Relaxed structures: NbRu5Al4

Films of NbRu5Al4 were cut with (110) or (101) faces. Each has the bulk's composition, and bare surfaces. Indices refer to the conventional cell of the ordered crystal (P4/mmm). On the cubic axes of the simpler crystal in which Al and Nb aren't told apart, (110) is of the type {110} and (101) is of the type {510}. The in-plane lattice was held at the bulk's, and all atoms relaxed.

NbRu5Al4 (P4/mmm), relaxed in r2SCAN+D3(BJ)-ATM:
{"group": "P4/mmm", "cell": {"a": 3.035, "c": 14.921}, "sites": [["Al", "2g", 0, 0, 0.2087], ["Al", "2g", 0, 0, 0.4023], ["Nb", "1a", 0, 0, 0], ["Ru", "1d", 0.5, 0.5, 0.5], ["Ru", "2h", 0.5, 0.5, 0.1039], ["Ru", "2h", 0.5, 0.5, 0.3022]]}

The (110) surface of NbRu5Al4 (P4/mmm), 8.6 Å film, relaxed in r2SCAN+D3(BJ)-ATM:
40
Lattice="14.921 0 0 0 4.2925 0 0 0 19.4331" pbc="T T F"
Nb 0 2.146 6.343
Ru 4.507 0 6.546
Ru 10.414 0 6.546
Al 3.069 2.146 6.486
Al 11.852 2.146 6.486
Ru 1.572 0 6.577
Ru 7.461 0 6.605
Ru 13.349 0 6.577
Al 5.991 2.146 6.601
Al 8.93 2.146 6.601
Nb 0 0 8.579
Ru 1.514 2.146 8.628
Ru 13.407 2.146 8.628
Al 3.086 0 8.659
Al 5.965 0 8.677
Al 8.956 0 8.677
Al 11.835 0 8.659
Ru 4.465 2.146 8.663
Ru 7.461 2.146 8.688
Ru 10.456 2.146 8.663
Ru 7.461 0 10.745
Ru 1.514 0 10.805
Ru 4.465 0 10.77
Ru 10.456 0 10.77
Ru 13.407 0 10.805
Al 3.086 2.146 10.774
Al 5.965 2.146 10.756
Al 8.956 2.146 10.756
Al 11.835 2.146 10.774
Nb 0 2.146 10.854
Al 5.991 0 12.832
Al 8.93 0 12.832
Ru 7.461 2.146 12.828
Al 3.069 0 12.947
Al 11.852 0 12.947
Ru 1.572 2.146 12.856
Ru 4.507 2.146 12.887
Ru 10.414 2.146 12.887
Ru 13.349 2.146 12.856
Nb 0 0 13.09

The (101) surface of NbRu5Al4 (P4/mmm), 8.9 Å film, relaxed in r2SCAN:
30
Lattice="15.264 0 0 0 3.0427 0 0 0 21.3332" pbc="T T F"
Al 8.449 0 6.769
Ru 1.33 1.521 6.761
Al 11.588 0 7.242
Ru 4.172 1.521 7.33
Nb 14.849 0 7.531
Ru 6.735 1.521 7.721
Ru 9.876 1.521 8.147
Al 2.482 0 8.494
Ru 12.907 1.521 8.752
Al 5.164 0 9.094
Al 8.095 0 9.426
Ru 0.586 1.521 9.519
Al 11.053 0 9.952
Ru 3.466 1.521 10.241
Nb 14.051 0 10.667
Ru 6.419 1.521 10.667
Ru 9.372 1.521 11.092
Al 1.785 0 11.381
Ru 12.252 1.521 11.814
Al 4.744 0 11.907
Al 7.674 0 12.24
Ru 15.196 1.521 12.581
Al 10.357 0 12.839
Ru 2.963 1.521 13.186
Ru 6.103 1.521 13.612
Nb 13.253 0 13.802
Ru 8.667 1.521 14.004
Al 1.25 0 14.091
Al 4.389 0 14.564
Ru 11.509 1.521 14.572

The (101) surface of NbRu5Al4 (P4/mmm), 8.9 Å film, relaxed in PBEsol:
30
Lattice="15.2145 0 0 0 3.0326 0 0 0 21.3332" pbc="T T F"
Al 8.419 0 6.765
Ru 1.331 1.516 6.782
Al 11.56 0 7.231
Ru 4.146 1.516 7.341
Nb 14.793 0 7.548
Ru 6.702 1.516 7.731
Ru 9.846 1.516 8.156
Al 2.461 0 8.5
Ru 12.87 1.516 8.761
Al 5.148 0 9.098
Al 8.072 0 9.425
Ru 0.582 1.516 9.524
Al 11.027 0 9.949
Ru 3.451 1.516 10.244
Nb 14.006 0 10.667
Ru 6.398 1.516 10.667
Ru 9.345 1.516 11.089
Al 1.77 0 11.384
Ru 12.215 1.516 11.809
Al 4.725 0 11.908
Al 7.649 0 12.235
Ru 15.141 1.516 12.573
Al 10.336 0 12.833
Ru 2.95 1.516 13.177
Ru 6.094 1.516 13.602
Nb 13.218 0 13.786
Ru 8.651 1.516 13.992
Al 1.237 0 14.103
Al 4.378 0 14.568
Ru 11.466 1.516 14.551

The (101) surface of NbRu5Al4 (P4/mmm), 8.9 Å film, relaxed in r2SCAN+D3(BJ)-ATM:
30
Lattice="15.2266 0 0 0 3.0353 0 0 0 21.3332" pbc="T T F"
Al 8.43 0 6.771
Ru 1.331 1.518 6.768
Al 11.56 0 7.243
Ru 4.159 1.518 7.332
Nb 14.81 0 7.535
Ru 6.717 1.518 7.724
Ru 9.851 1.518 8.153
Al 2.474 0 8.502
Ru 12.874 1.518 8.757
Al 5.151 0 9.098
Al 8.074 0 9.427
Ru 0.586 1.518 9.523
Al 11.026 0 9.953
Ru 3.458 1.518 10.243
Nb 14.017 0 10.667
Ru 6.403 1.518 10.667
Ru 9.348 1.518 11.09
Al 1.781 0 11.38
Ru 12.221 1.518 11.81
Al 4.733 0 11.906
Al 7.656 0 12.235
Ru 15.16 1.518 12.577
Al 10.333 0 12.831
Ru 2.956 1.518 13.18
Ru 6.09 1.518 13.609
Nb 13.224 0 13.799
Ru 8.647 1.518 14.001
Al 1.247 0 14.09
Al 4.377 0 14.562
Ru 11.475 1.518 14.565
